Relaxed structures: Cd5Zn3S7Se

One point defect at a time was put into Cd5Zn3S7Se: S vacancy (site 6 of 7); Se-on-S antisite (site 7 of 7); Cd vacancy (site 3 of 5). The perfect cell has 48 atoms. Its lattice was held, and the atoms relaxed.

Cd5Zn3S7Se (P3m1), relaxed in r2SCAN:
{"group": "P3m1", "cell": {"a": 4.031, "c": 26.76}, "sites": [["Cd", "1a", 0, 0, 0.3647], ["Cd", "1a", 0, 0, 0.6253], ["Cd", "1b", "1/3", "2/3", 0.4951], ["Cd", "1b", "1/3", "2/3", 0.7556], ["Cd", "1b", "1/3", "2/3", 0.9979], ["S", "1a", 0, 0, 0.2698], ["S", "1a", 0, 0, 0.5308], ["S", "1a", 0, 0, 0.7909], ["S", "1b", "1/3", "2/3", 0.1568], ["S", "1b", "1/3", "2/3", 0.4006], ["S", "1b", "1/3", "2/3", 0.661], ["S", "1b", "1/3", "2/3", 0.9033], ["Se", "1a", 0, 0, 0.0404], ["Zn", "1a", 0, 0, 0.1318], ["Zn", "1a", 0, 0, 0.8779], ["Zn", "1b", "1/3", "2/3", 0.2441]]}

Cd5Zn3S7Se (P3m1), relaxed in PBEsol:
{"group": "P3m1", "cell": {"a": 3.999, "c": 26.532}, "sites": [["Cd", "1a", 0, 0, 0.3748], ["Cd", "1a", 0, 0, 0.635], ["Cd", "1b", "1/3", "2/3", 0.0024], ["Cd", "1b", "1/3", "2/3", 0.2447], ["Cd", "1b", "1/3", "2/3", 0.5048], ["S", "1a", 0, 0, 0.2094], ["S", "1a", 0, 0, 0.4692], ["S", "1a", 0, 0, 0.7299], ["S", "1b", "1/3", "2/3", 0.0969], ["S", "1b", "1/3", "2/3", 0.3392], ["S", "1b", "1/3", "2/3", 0.5993], ["S", "1b", "1/3", "2/3", 0.8431], ["Se", "1a", 0, 0, 0.9597], ["Zn", "1a", 0, 0, 0.1221], ["Zn", "1a", 0, 0, 0.8679], ["Zn", "1b", "1/3", "2/3", 0.7554]]}

A neutral S vacancy (site 6 of 7) in Cd5Zn3S7Se (P3m1), 48-atom cell, relaxed in r2SCAN:
{"group": "P31m", "cell": {"a": 6.983, "c": 26.76}, "sites": [["Cd", "1a", 0, 0, 0.0006], ["Cd", "1a", 0, 0, 0.2453], ["Cd", "1a", 0, 0, 0.5292], ["Cd", "2b", "1/3", "2/3", 0.0009], ["Cd", "2b", "1/3", "2/3", 0.2495], ["Cd", "2b", "1/3", "2/3", 0.5059], ["Cd", "3c", 0, 0.2827, 0.6264], ["Cd", "3c", 0, 0.3262, 0.381], ["S", "1a", 0, 0, 0.0967], ["S", "1a", 0, 0, 0.3408], ["S", "1a", 0, 0, 0.8401], ["S", "2b", "1/3", "2/3", 0.0964], ["S", "2b", "1/3", "2/3", 0.3453], ["S", "2b", "1/3", "2/3", 0.6013], ["S", "2b", "1/3", "2/3", 0.837], ["S", "3c", 0, 0.314, 0.4767], ["S", "3c", 0, 0.3265, 0.7228], ["S", "3c", 0, 0.3365, 0.2113], ["Se", "3c", 0, 0.334, 0.9569], ["Zn", "1a", 0, 0, 0.7529], ["Zn", "2b", "1/3", "2/3", 0.7482], ["Zn", "3c", 0, 0.3343, 0.1233], ["Zn", "3c", 0, 0.3352, 0.8644]]}

A neutral S vacancy (site 6 of 7) in Cd5Zn3S7Se (P3m1), 48-atom cell, relaxed in PBEsol:
{"group": "P31m", "cell": {"a": 6.927, "c": 26.532}, "sites": [["Cd", "1a", 0, 0, 0.4701], ["Cd", "1a", 0, 0, 0.7543], ["Cd", "1a", 0, 0, 0.9991], ["Cd", "2b", "1/3", "2/3", 0.4941], ["Cd", "2b", "1/3", "2/3", 0.75], ["Cd", "2b", "1/3", "2/3", 0.9989], ["Cd", "3c", 0, 0.674, 0.6186], ["Cd", "3c", 0, 0.7191, 0.3744], ["S", "1a", 0, 0, 0.1601], ["S", "1a", 0, 0, 0.6589], ["S", "1a", 0, 0, 0.9032], ["S", "2b", "1/3", "2/3", 0.1634], ["S", "2b", "1/3", "2/3", 0.3988], ["S", "2b", "1/3", "2/3", 0.6542], ["S", "2b", "1/3", "2/3", 0.9034], ["S", "3c", 0, 0.6634, 0.7882], ["S", "3c", 0, 0.6738, 0.2779], ["S", "3c", 0, 0.6869, 0.523], ["Se", "3c", 0, 0.666, 0.043], ["Zn", "1a", 0, 0, 0.2476], ["Zn", "2b", "1/3", "2/3", 0.2527], ["Zn", "3c", 0, 0.6645, 0.136], ["Zn", "3c", 0, 0.6658, 0.8765]]}

A neutral Se-on-S antisite (site 7 of 7) in Cd5Zn3S7Se (P3m1), 48-atom cell, relaxed in r2SCAN:
{"group": "P31m", "cell": {"a": 6.983, "c": 26.76}, "sites": [["Cd", "1a", 0, 0, 0.0016], ["Cd", "1a", 0, 0, 0.2449], ["Cd", "1a", 0, 0, 0.5048], ["Cd", "2b", "1/3", "2/3", 0.0038], ["Cd", "2b", "1/3", "2/3", 0.2445], ["Cd", "2b", "1/3", "2/3", 0.5041], ["Cd", "3c", 0, 0.3335, 0.3745], ["Cd", "3c", 0, 0.3345, 0.6343], ["S", "1a", 0, 0, 0.0966], ["S", "1a", 0, 0, 0.3392], ["S", "1a", 0, 0, 0.5992], ["S", "2b", "1/3", "2/3", 0.098], ["S", "2b", "1/3", "2/3", 0.339], ["S", "2b", "1/3", "2/3", 0.5985], ["S", "2b", "1/3", "2/3", 0.8428], ["S", "3c", 0, 0.3328, 0.4689], ["S", "3c", 0, 0.3329, 0.2095], ["S", "3c", 0, 0.335, 0.7291], ["Se", "1a", 0, 0, 0.8439], ["Se", "3c", 0, 0.3362, 0.9608], ["Zn", "1a", 0, 0, 0.753], ["Zn", "2b", "1/3", "2/3", 0.7552], ["Zn", "3c", 0, 0.3322, 0.1226], ["Zn", "3c", 0, 0.3455, 0.8694]]}

A neutral Se-on-S antisite (site 7 of 7) in Cd5Zn3S7Se (P3m1), 48-atom cell, relaxed in PBEsol:
{"group": "P31m", "cell": {"a": 6.927, "c": 26.532}, "sites": [["Cd", "1a", 0, 0, 0.4953], ["Cd", "1a", 0, 0, 0.7548], ["Cd", "1a", 0, 0, 0.9982], ["Cd", "2b", "1/3", "2/3", 0.496], ["Cd", "2b", "1/3", "2/3", 0.7552], ["Cd", "2b", "1/3", "2/3", 0.9958], ["Cd", "3c", 0, 0.6655, 0.366], ["Cd", "3c", 0, 0.6665, 0.6254], ["S", "1a", 0, 0, 0.401], ["S", "1a", 0, 0, 0.6606], ["S", "1a", 0, 0, 0.9033], ["S", "2b", "1/3", "2/3", 0.1573], ["S", "2b", "1/3", "2/3", 0.4017], ["S", "2b", "1/3", "2/3", 0.6608], ["S", "2b", "1/3", "2/3", 0.9018], ["S", "3c", 0, 0.6651, 0.2712], ["S", "3c", 0, 0.6672, 0.7901], ["S", "3c", 0, 0.6672, 0.5311], ["Se", "1a", 0, 0, 0.1561], ["Se", "3c", 0, 0.6637, 0.0391], ["Zn", "1a", 0, 0, 0.2475], ["Zn", "2b", "1/3", "2/3", 0.2453], ["Zn", "3c", 0, 0.6541, 0.1308], ["Zn", "3c", 0, 0.6679, 0.8774]]}

A neutral Cd vacancy (site 3 of 5) in Cd5Zn3S7Se (P3m1), 48-atom cell, spin-polarized, relaxed in r2SCAN:
{"group": "P31m", "cell": {"a": 6.983, "c": 26.76}, "sites": [["Cd", "1a", 0, 0, 0.0041], ["Cd", "1a", 0, 0, 0.5033], ["Cd", "2b", "1/3", "2/3", 0.0059], ["Cd", "2b", "1/3", "2/3", 0.2418], ["Cd", "2b", "1/3", "2/3", 0.5026], ["Cd", "3c", 0, 0.32, 0.3713], ["Cd", "3c", 0, 0.3338, 0.634], ["S", "1a", 0, 0, 0.0974], ["S", "1a", 0, 0, 0.3316], ["S", "1a", 0, 0, 0.5986], ["S", "1a", 0, 0, 0.8435], ["S", "2b", "1/3", "2/3", 0.0994], ["S", "2b", "1/3", "2/3", 0.3383], ["S", "2b", "1/3", "2/3", 0.5981], ["S", "2b", "1/3", "2/3", 0.8433], ["S", "3c", 0, 0.3114, 0.2126], ["S", "3c", 0, 0.3327, 0.4673], ["S", "3c", 0, 0.3333, 0.7298], ["Se", "3c", 0, 0.335, 0.9605], ["Zn", "1a", 0, 0, 0.7554], ["Zn", "2b", "1/3", "2/3", 0.7553], ["Zn", "3c", 0, 0.3304, 0.1274], ["Zn", "3c", 0, 0.3337, 0.8682]]}

A neutral Cd vacancy (site 3 of 5) in Cd5Zn3S7Se (P3m1), 48-atom cell, spin-polarized, relaxed in PBEsol:
{"group": "P31m", "cell": {"a": 6.927, "c": 26.532}, "sites": [["Cd", "1a", 0, 0, 0.4968], ["Cd", "1a", 0, 0, 0.9953], ["Cd", "2b", "1/3", "2/3", 0.4979], ["Cd", "2b", "1/3", "2/3", 0.7582], ["Cd", "2b", "1/3", "2/3", 0.9934], ["Cd", "3c", 0, 0.6659, 0.3664], ["Cd", "3c", 0, 0.6816, 0.6291], ["S", "1a", 0, 0, 0.1565], ["S", "1a", 0, 0, 0.4016], ["S", "1a", 0, 0, 0.6701], ["S", "1a", 0, 0, 0.9021], ["S", "2b", "1/3", "2/3", 0.1567], ["S", "2b", "1/3", "2/3", 0.4024], ["S", "2b", "1/3", "2/3", 0.6617], ["S", "2b", "1/3", "2/3", 0.8999], ["S", "3c", 0, 0.6666, 0.2706], ["S", "3c", 0, 0.6677, 0.5331], ["S", "3c", 0, 0.692, 0.7864], ["Se", "3c", 0, 0.6648, 0.0391], ["Zn", "1a", 0, 0, 0.245], ["Zn", "2b", "1/3", "2/3", 0.2451], ["Zn", "3c", 0, 0.6663, 0.1318], ["Zn", "3c", 0, 0.6695, 0.872]]}
